Relaxed structures: Ti7CN6

One point defect at a time was put into Ti7CN6: N vacancy (site 1 of 3); Ti vacancy (site 1 of 4). The perfect cell has 42 atoms. Its lattice was held, and the atoms relaxed.

Ti7CN6 (C2/m), relaxed in r2SCAN:
{"group": "C2/m", "cell": {"a": 9.958, "b": 3.001, "c": 9.008, "beta": 95.72}, "sites": [["C", "2b", 0, 0.5, 0], ["N", "4i", 0.0727, 0, 0.287], ["N", "4i", 0.143, 0.5, 0.5707], ["N", "4i", 0.213, 0, 0.8555], ["Ti", "2c", 0, 0, 0.5], ["Ti", "4i", 0.0693, 0.5, 0.7865], ["Ti", "4i", 0.1413, 0, 0.0703], ["Ti", "4i", 0.2152, 0.5, 0.3571]]}

Ti7CN6 (C2/m), relaxed in PBEsol:
{"group": "C2/m", "cell": {"a": 9.888, "b": 2.981, "c": 8.947, "beta": 95.72}, "sites": [["C", "2b", 0, 0.5, 0], ["N", "4i", 0.0726, 0, 0.2868], ["N", "4i", 0.1429, 0.5, 0.5708], ["N", "4i", 0.213, 0, 0.8558], ["Ti", "2c", 0, 0, 0.5], ["Ti", "4i", 0.0696, 0.5, 0.786], ["Ti", "4i", 0.142, 0, 0.0707], ["Ti", "4i", 0.2151, 0.5, 0.3572]]}

Ti7CN6 (C2/m), relaxed in r2SCAN+D3(BJ)-ATM:
{"group": "C2/m", "cell": {"a": 9.934, "b": 2.994, "c": 8.987, "beta": 95.71}, "sites": [["C", "2b", 0, 0.5, 0], ["N", "4i", 0.0727, 0, 0.2869], ["N", "4i", 0.143, 0.5, 0.5707], ["N", "4i", 0.213, 0, 0.8555], ["Ti", "2c", 0, 0, 0.5], ["Ti", "4i", 0.0693, 0.5, 0.7864], ["Ti", "4i", 0.1414, 0, 0.0703], ["Ti", "4i", 0.2152, 0.5, 0.3571]]}

A neutral N vacancy (site 1 of 3) in Ti7CN6 (C2/m), 42-atom cell, relaxed in r2SCAN:
41
Lattice="4.9788 4.5017 0.0023 -4.9788 4.5017 -0.0023 -0.9011 0 8.963" pbc="T T T"
C 0.008 1.491 0.012
C 0.008 7.512 0.012
Ti 1.338 2.992 0.64
Ti -3.564 4.502 0.552
Ti 1.338 6.011 0.64
N -2.259 3.004 1.299
N 2.738 4.502 1.292
N -2.259 6 1.299
Ti -0.953 1.568 1.894
Ti -0.882 4.502 1.916
Ti -0.953 7.435 1.894
N 0.463 2.99 2.574
N 0.463 6.013 2.574
Ti -3.108 2.941 3.233
Ti 1.817 4.502 3.197
Ti -3.108 6.062 3.233
N -1.801 1.493 3.841
N -1.801 7.51 3.841
N -1.824 4.502 3.852
Ti -0.453 3.001 4.469
Ti 4.486 4.502 4.549
Ti -0.453 6.002 4.469
N 0.901 1.494 5.106
N 0.906 4.502 5.119
N 0.901 7.51 5.106
Ti 2.256 2.989 5.751
Ti -2.732 4.502 5.774
Ti 2.256 6.015 5.751
N -1.363 3.003 6.387
N 3.607 4.502 6.399
N -1.363 6 6.387
Ti -0.017 1.514 7.044
Ti -0.017 7.489 7.044
Ti -0.017 4.502 7.056
N 1.351 3.006 7.669
N -3.623 4.502 7.669
N 1.351 5.998 7.669
Ti -2.235 2.988 8.329
Ti 2.75 4.502 8.345
Ti -2.235 6.016 8.329
C -0.895 4.502 8.96

A neutral N vacancy (site 1 of 3) in Ti7CN6 (C2/m), 42-atom cell, relaxed in PBEsol:
41
Lattice="4.9441 4.4709 0.0021 -4.9441 4.4709 -0.0021 -0.8951 0 8.902" pbc="T T T"
C 0.008 1.481 0.012
C 0.008 7.461 0.012
Ti 1.335 2.972 0.639
Ti -3.535 4.471 0.55
Ti 1.335 5.969 0.639
N -2.244 2.984 1.288
N 2.72 4.471 1.282
N -2.244 5.958 1.288
Ti -0.949 1.56 1.882
Ti -0.88 4.471 1.908
Ti -0.949 7.382 1.882
N 0.459 2.969 2.554
N 0.459 5.973 2.554
Ti -3.084 2.917 3.214
Ti 1.805 4.471 3.177
Ti -3.084 6.025 3.214
N -1.787 1.481 3.814
N -1.813 4.471 3.826
N -1.787 7.46 3.814
Ti -0.449 2.979 4.438
Ti -0.449 5.963 4.438
Ti 4.45 4.471 4.525
N 0.894 1.483 5.07
N 0.897 4.471 5.085
N 0.894 7.459 5.07
Ti 2.241 2.969 5.714
Ti -2.712 4.471 5.732
Ti 2.241 5.973 5.714
N -1.354 2.984 6.346
N -1.354 5.958 6.346
N 3.581 4.471 6.357
Ti -0.014 1.503 6.992
Ti -0.016 4.471 7.002
Ti -0.014 7.439 6.992
N 1.342 2.986 7.619
N -3.598 4.471 7.619
N 1.342 5.956 7.619
Ti -2.226 2.969 8.268
Ti 2.725 4.471 8.282
Ti -2.226 5.973 8.268
C -0.889 4.471 8.899

A neutral N vacancy (site 1 of 3) in Ti7CN6 (C2/m), 42-atom cell, relaxed in r2SCAN+D3(BJ)-ATM:
41
Lattice="4.9668 4.4908 0.0025 -4.9668 4.4908 -0.0025 -0.8986 0 8.942" pbc="T T T"
C 0.007 1.488 0.012
C 0.007 7.494 0.012
Ti 1.335 2.985 0.639
Ti -3.557 4.491 0.553
Ti 1.335 5.996 0.639
N -2.253 2.996 1.296
N 2.732 4.491 1.289
N -2.253 5.985 1.296
Ti -0.949 1.563 1.891
Ti -0.88 4.491 1.912
Ti -0.949 7.419 1.891
N 0.462 2.983 2.567
N 0.462 5.998 2.567
Ti -3.102 2.936 3.224
Ti 1.813 4.491 3.19
Ti -3.102 6.046 3.224
N -1.797 1.49 3.832
N -1.82 4.491 3.843
N -1.797 7.492 3.832
Ti -0.451 2.994 4.459
Ti 4.477 4.491 4.535
Ti -0.451 5.988 4.459
N 0.899 1.49 5.094
N 0.904 4.491 5.107
N 0.899 7.491 5.094
Ti 2.251 2.982 5.737
Ti 2.251 6 5.737
Ti -2.725 4.491 5.76
N -1.36 2.996 6.372
N 3.598 4.491 6.384
N -1.36 5.985 6.372
Ti -0.017 1.51 7.027
Ti -0.016 4.491 7.039
Ti -0.017 7.472 7.027
N 1.348 2.999 7.651
N -3.614 4.491 7.651
N 1.348 5.983 7.651
Ti -2.23 2.981 8.309
Ti 2.742 4.491 8.325
Ti -2.23 6.001 8.309
C -0.893 4.491 8.939

A neutral Ti vacancy (site 1 of 4) in Ti7CN6 (C2/m), 42-atom cell, relaxed in r2SCAN:
41
Lattice="4.9788 4.5017 0.0023 -4.9788 4.5017 -0.0023 -0.9011 0 8.963" pbc="T T T"
C 0.033 1.538 0.012
C 0.014 4.502 0.003
C 0.033 7.466 0.012
Ti 1.439 3.05 0.596
Ti -3.668 4.502 0.597
Ti 1.439 5.953 0.596
N -2.231 3 1.287
N -2.231 6.003 1.287
N 2.699 4.502 1.389
Ti -0.879 1.463 1.846
Ti -0.879 7.54 1.846
Ti -0.85 4.502 1.912
N -4.496 4.502 2.547
N 0.467 3.004 2.576
N 0.467 6 2.576
Ti -3.15 2.984 3.174
Ti -3.15 6.019 3.174
Ti 1.825 4.502 3.262
N -1.81 4.502 3.849
N -1.811 1.51 3.854
N -1.811 7.493 3.854
Ti 4.518 4.502 4.413
Ti -0.456 2.985 4.51
Ti -0.456 6.018 4.51
N 0.905 1.495 5.112
N 0.889 4.502 5.137
N 0.905 7.509 5.112
Ti -2.76 4.502 5.762
Ti 2.244 3.049 5.851
Ti 2.244 5.955 5.851
N 3.631 4.502 6.306
N -1.38 3.003 6.399
N -1.38 6 6.399
Ti -0.095 1.449 7.075
Ti 0.044 4.502 7.081
Ti -0.095 7.554 7.075
N 1.291 2.939 7.642
N 1.291 6.064 7.642
N -3.643 4.502 7.658
Ti -2.234 2.953 8.335
Ti -2.234 6.051 8.335

A neutral Ti vacancy (site 1 of 4) in Ti7CN6 (C2/m), 42-atom cell, relaxed in PBEsol:
41
Lattice="4.9441 4.4709 0.0021 -4.9441 4.4709 -0.0021 -0.8951 0 8.902" pbc="T T T"
C 0.025 1.518 0.009
C 0.011 4.471 0.002
C 0.025 7.424 0.009
Ti 1.425 3.023 0.6
Ti -3.632 4.471 0.6
Ti 1.425 5.919 0.6
N -2.218 2.98 1.276
N -2.218 5.962 1.276
N 2.682 4.471 1.365
Ti -0.876 1.457 1.847
Ti -0.876 7.485 1.847
Ti -0.854 4.471 1.901
N -4.467 4.471 2.527
N 0.463 2.983 2.554
N 0.463 5.959 2.554
Ti -3.132 2.968 3.158
Ti 1.809 4.471 3.236
Ti -3.132 5.974 3.158
N -1.798 1.499 3.827
N -1.797 4.471 3.822
N -1.798 7.443 3.827
Ti 4.491 4.471 4.389
Ti -0.452 2.968 4.474
Ti -0.452 5.974 4.474
N 0.899 1.485 5.08
N 0.884 4.471 5.103
N 0.899 7.456 5.08
Ti -2.732 4.471 5.723
Ti 2.232 3.023 5.8
Ti 2.232 5.919 5.8
N 3.601 4.471 6.276
N -1.367 2.983 6.358
N -1.367 5.959 6.358
Ti -0.086 1.442 7.017
Ti 0.044 4.471 7.028
Ti -0.086 7.5 7.017
N 1.29 2.927 7.595
N -3.614 4.471 7.609
N 1.29 6.014 7.595
Ti -2.227 2.936 8.274
Ti -2.227 6.006 8.274

A neutral Ti vacancy (site 1 of 4) in Ti7CN6 (C2/m), 42-atom cell, relaxed in r2SCAN+D3(BJ)-ATM:
41
Lattice="4.9668 4.4908 0.0025 -4.9668 4.4908 -0.0025 -0.8986 0 8.942" pbc="T T T"
C 0.031 1.532 0.011
C 0.013 4.491 0.003
C 0.031 7.45 0.011
Ti 1.435 3.042 0.596
Ti -3.658 4.491 0.596
Ti 1.435 5.939 0.596
N -2.226 2.993 1.284
N -2.226 5.988 1.284
N 2.693 4.491 1.383
Ti -0.878 1.459 1.843
Ti -0.878 7.522 1.843
Ti -0.85 4.491 1.908
N -4.485 4.491 2.541
N 0.466 2.996 2.569
N 0.466 5.985 2.569
Ti -3.143 2.977 3.167
Ti -3.143 6.004 3.167
Ti 1.821 4.491 3.255
N -1.806 1.507 3.845
N -1.805 4.491 3.839
N -1.806 7.475 3.845
Ti 4.507 4.491 4.403
Ti -0.454 2.978 4.499
Ti -0.454 6.003 4.499
N 0.903 1.491 5.1
N 0.887 4.491 5.125
N 0.903 7.49 5.1
Ti -2.752 4.491 5.747
Ti 2.24 3.042 5.836
Ti 2.24 5.94 5.836
N 3.622 4.491 6.294
N -1.376 2.997 6.384
N -1.376 5.985 6.384
Ti -0.094 1.446 7.058
Ti 0.045 4.491 7.064
Ti -0.094 7.536 7.058
N 1.29 2.933 7.625
N -3.633 4.491 7.64
N 1.29 6.048 7.625
Ti -2.229 2.946 8.315
Ti -2.229 6.036 8.315
